Relaxed structures: Mo3Pt

In Mo3Pt, one Mo atom in 24 was replaced by Sc, Zn or Ga. All runs used one cell of 32 atoms, in which the atoms and the lattice relaxed.

Sc substituting for Mo in Mo3Pt (Pm-3n), 1 in 24, relaxed in r2SCAN:
{"group": "I-4m2", "cell": {"a": 9.989, "c": 10.008}, "sites": [["Mo", "2b", 0, 0, 0.5], ["Mo", "2c", 0, 0.5, 0.25], ["Mo", "2d", 0, 0.5, 0.75], ["Mo", "4e", 0, 0, 0.256], ["Mo", "4f", 0, 0.5, 0.5013], ["Mo", "16j", 0.1246, 0.2539, 0.6253], ["Mo", "16j", 0.1248, 0.2561, 0.1276], ["Pt", "8i", 0, 0.2447, 0.8771], ["Pt", "8i", 0, 0.2457, 0.3761], ["Sc", "2a", 0, 0, 0]]}

Sc substituting for Mo in Mo3Pt (Pm-3n), 1 in 24, relaxed in PBEsol:
{"group": "I-4m2", "cell": {"a": 9.932, "c": 9.942}, "sites": [["Mo", "2b", 0, 0, 0.5], ["Mo", "2c", 0, 0.5, 0.25], ["Mo", "2d", 0, 0.5, 0.75], ["Mo", "4e", 0, 0, 0.255], ["Mo", "4f", 0, 0.5, 0.5011], ["Mo", "16j", 0.1247, 0.2551, 0.1275], ["Mo", "16j", 0.1248, 0.2526, 0.6254], ["Pt", "8i", 0, 0.2462, 0.8769], ["Pt", "8i", 0, 0.247, 0.3762], ["Sc", "2a", 0, 0, 0]]}

Sc substituting for Mo in Mo3Pt (Pm-3n), 1 in 24, relaxed in r2SCAN+SOC:
{"group": "I-4m2", "cell": {"a": 9.987, "c": 10.001}, "sites": [["Mo", "2b", 0, 0, 0.5], ["Mo", "2c", 0, 0.5, 0.25], ["Mo", "2d", 0, 0.5, 0.75], ["Mo", "4e", 0, 0, 0.2559], ["Mo", "4f", 0, 0.5, 0.5012], ["Mo", "16j", 0.1246, 0.2537, 0.6254], ["Mo", "16j", 0.1249, 0.2557, 0.1276], ["Pt", "8i", 0, 0.2451, 0.8772], ["Pt", "8i", 0, 0.246, 0.3762], ["Sc", "2a", 0, 0, 0]]}

Sc substituting for Mo in Mo3Pt (Pm-3n), 1 in 24, relaxed in HSE06:
{"group": "I-4m2", "cell": {"a": 9.945, "c": 9.946}, "sites": [["Mo", "2b", 0, 0, 0.5], ["Mo", "2c", 0, 0.5, 0.25], ["Mo", "2d", 0, 0.5, 0.75], ["Mo", "4e", 0, 0, 0.2563], ["Mo", "4f", 0, 0.5, 0.5014], ["Mo", "16j", 0.1243, 0.2569, 0.6247], ["Mo", "16j", 0.1253, 0.2586, 0.1276], ["Pt", "8i", 0, 0.2419, 0.8765], ["Pt", "8i", 0, 0.2425, 0.3756], ["Sc", "2a", 0, 0, 0]]}

Sc substituting for Mo in Mo3Pt (Pm-3n), 1 in 24, relaxed in HISS:
{"group": "I-4m2", "cell": {"a": 9.943, "c": 9.903}, "sites": [["Mo", "2a", 0, 0, 0], ["Mo", "2b", 0, 0, 0.5], ["Mo", "2c", 0, 0.5, 0.25], ["Mo", "4e", 0, 0, 0.2484], ["Mo", "4f", 0, 0.5, 0.0056], ["Mo", "16j", 0.1254, 0.2391, 0.1261], ["Mo", "16j", 0.1264, 0.2383, 0.6235], ["Pt", "8i", 0, 0.2616, 0.8754], ["Pt", "8i", 0, 0.2624, 0.3753], ["Sc", "2d", 0, 0.5, 0.75]]}

Zn substituting for Mo in Mo3Pt (Pm-3n), 1 in 24, relaxed in r2SCAN:
{"group": "I-4m2", "cell": {"a": 9.948, "c": 9.994}, "sites": [["Mo", "2b", 0, 0, 0.5], ["Mo", "2c", 0, 0.5, 0.25], ["Mo", "2d", 0, 0.5, 0.75], ["Mo", "4e", 0, 0, 0.2563], ["Mo", "4f", 0, 0.5, 0.5003], ["Mo", "16j", 0.1236, 0.2491, 0.6268], ["Mo", "16j", 0.1247, 0.2499, 0.126], ["Pt", "8i", 0, 0.2463, 0.8827], ["Pt", "8i", 0, 0.253, 0.3752], ["Zn", "2a", 0, 0, 0]]}

Zn substituting for Mo in Mo3Pt (Pm-3n), 1 in 24, relaxed in PBEsol:
{"group": "I-4m2", "cell": {"a": 9.895, "c": 9.931}, "sites": [["Mo", "2b", 0, 0, 0.5], ["Mo", "2c", 0, 0.5, 0.25], ["Mo", "2d", 0, 0.5, 0.75], ["Mo", "4e", 0, 0, 0.2558], ["Mo", "4f", 0, 0.5, 0.5004], ["Mo", "16j", 0.124, 0.2493, 0.6265], ["Mo", "16j", 0.1248, 0.2504, 0.1257], ["Pt", "8i", 0, 0.2465, 0.8815], ["Pt", "8i", 0, 0.2522, 0.375], ["Zn", "2a", 0, 0, 0]]}

Zn substituting for Mo in Mo3Pt (Pm-3n), 1 in 24, relaxed in r2SCAN+SOC:
{"group": "I-4m2", "cell": {"a": 9.946, "c": 9.989}, "sites": [["Mo", "2b", 0, 0, 0.5], ["Mo", "2c", 0, 0.5, 0.25], ["Mo", "2d", 0, 0.5, 0.75], ["Mo", "4e", 0, 0, 0.2564], ["Mo", "4f", 0, 0.5, 0.5005], ["Mo", "16j", 0.1237, 0.2491, 0.6267], ["Mo", "16j", 0.1248, 0.2498, 0.1259], ["Pt", "8i", 0, 0.2466, 0.8823], ["Pt", "8i", 0, 0.2531, 0.3751], ["Zn", "2a", 0, 0, 0]]}

Zn substituting for Mo in Mo3Pt (Pm-3n), 1 in 24, relaxed in HSE06:
{"group": "I-4m2", "cell": {"a": 9.894, "c": 9.956}, "sites": [["Mo", "2b", 0, 0, 0.5], ["Mo", "2c", 0, 0.5, 0.25], ["Mo", "2d", 0, 0.5, 0.75], ["Mo", "4e", 0, 0, 0.2576], ["Mo", "4f", 0, 0.5, 0.5001], ["Mo", "16j", 0.1225, 0.2485, 0.6268], ["Mo", "16j", 0.1244, 0.2493, 0.1265], ["Pt", "8i", 0, 0.2462, 0.884], ["Pt", "8i", 0, 0.2546, 0.3747], ["Zn", "2a", 0, 0, 0]]}

Zn substituting for Mo in Mo3Pt (Pm-3n), 1 in 24, relaxed in HISS:
{"group": "I-4m2", "cell": {"a": 9.862, "c": 9.933}, "sites": [["Mo", "2b", 0, 0, 0.5], ["Mo", "2c", 0, 0.5, 0.25], ["Mo", "2d", 0, 0.5, 0.75], ["Mo", "4e", 0, 0, 0.2577], ["Mo", "4f", 0, 0.5, 0.0001], ["Mo", "16j", 0.1219, 0.2477, 0.6268], ["Mo", "16j", 0.124, 0.248, 0.1266], ["Pt", "8i", 0, 0.2468, 0.8848], ["Pt", "8i", 0, 0.2562, 0.3746], ["Zn", "2a", 0, 0, 0]]}

Ga substituting for Mo in Mo3Pt (Pm-3n), 1 in 24, relaxed in r2SCAN:
{"group": "I-4m2", "cell": {"a": 9.955, "c": 9.992}, "sites": [["Ga", "2a", 0, 0, 0], ["Mo", "2b", 0, 0, 0.5], ["Mo", "2c", 0, 0.5, 0.25], ["Mo", "2d", 0, 0.5, 0.75], ["Mo", "4e", 0, 0, 0.2554], ["Mo", "4f", 0, 0.5, 0.5], ["Mo", "16j", 0.1236, 0.2498, 0.6271], ["Mo", "16j", 0.1252, 0.2517, 0.1267], ["Pt", "8i", 0, 0.246, 0.8827], ["Pt", "8i", 0, 0.2512, 0.3757]]}

Ga substituting for Mo in Mo3Pt (Pm-3n), 1 in 24, relaxed in PBEsol:
{"group": "I-4m2", "cell": {"a": 9.903, "c": 9.93}, "sites": [["Ga", "2a", 0, 0, 0], ["Mo", "2b", 0, 0, 0.5], ["Mo", "2c", 0, 0.5, 0.25], ["Mo", "2d", 0, 0.5, 0.75], ["Mo", "4e", 0, 0, 0.255], ["Mo", "4f", 0, 0.5, 0.5001], ["Mo", "16j", 0.124, 0.2498, 0.6268], ["Mo", "16j", 0.1252, 0.2519, 0.1265], ["Pt", "8i", 0, 0.2466, 0.8815], ["Pt", "8i", 0, 0.2507, 0.3755]]}

Ga substituting for Mo in Mo3Pt (Pm-3n), 1 in 24, relaxed in r2SCAN+SOC:
{"group": "I-4m2", "cell": {"a": 9.954, "c": 9.987}, "sites": [["Ga", "2a", 0, 0, 0], ["Mo", "2b", 0, 0, 0.5], ["Mo", "2c", 0, 0.5, 0.25], ["Mo", "2d", 0, 0.5, 0.75], ["Mo", "4e", 0, 0, 0.2554], ["Mo", "4f", 0, 0.5, 0.5002], ["Mo", "16j", 0.1237, 0.2497, 0.6271], ["Mo", "16j", 0.1253, 0.2516, 0.1265], ["Pt", "8i", 0, 0.2464, 0.8823], ["Pt", "8i", 0, 0.2512, 0.3755]]}

Ga substituting for Mo in Mo3Pt (Pm-3n), 1 in 24, relaxed in HSE06:
{"group": "I-4m2", "cell": {"a": 9.901, "c": 9.952}, "sites": [["Ga", "2a", 0, 0, 0], ["Mo", "2b", 0, 0, 0.5], ["Mo", "2c", 0, 0.5, 0.25], ["Mo", "2d", 0, 0.5, 0.75], ["Mo", "4e", 0, 0, 0.2568], ["Mo", "4f", 0, 0.5, 0.0003], ["Mo", "16j", 0.1226, 0.2496, 0.6272], ["Mo", "16j", 0.1251, 0.2516, 0.1271], ["Pt", "8i", 0, 0.2452, 0.8841], ["Pt", "8i", 0, 0.2523, 0.3752]]}

Ga substituting for Mo in Mo3Pt (Pm-3n), 1 in 24, relaxed in HISS:
{"group": "I-4m2", "cell": {"a": 9.869, "c": 9.928}, "sites": [["Ga", "2a", 0, 0, 0], ["Mo", "2b", 0, 0, 0.5], ["Mo", "2c", 0, 0.5, 0.25], ["Mo", "2d", 0, 0.5, 0.75], ["Mo", "4e", 0, 0, 0.2568], ["Mo", "4f", 0, 0.5, 0.0006], ["Mo", "16j", 0.122, 0.2494, 0.6271], ["Mo", "16j", 0.1249, 0.2511, 0.1269], ["Pt", "8i", 0, 0.2451, 0.8849], ["Pt", "8i", 0, 0.253, 0.3748]]}
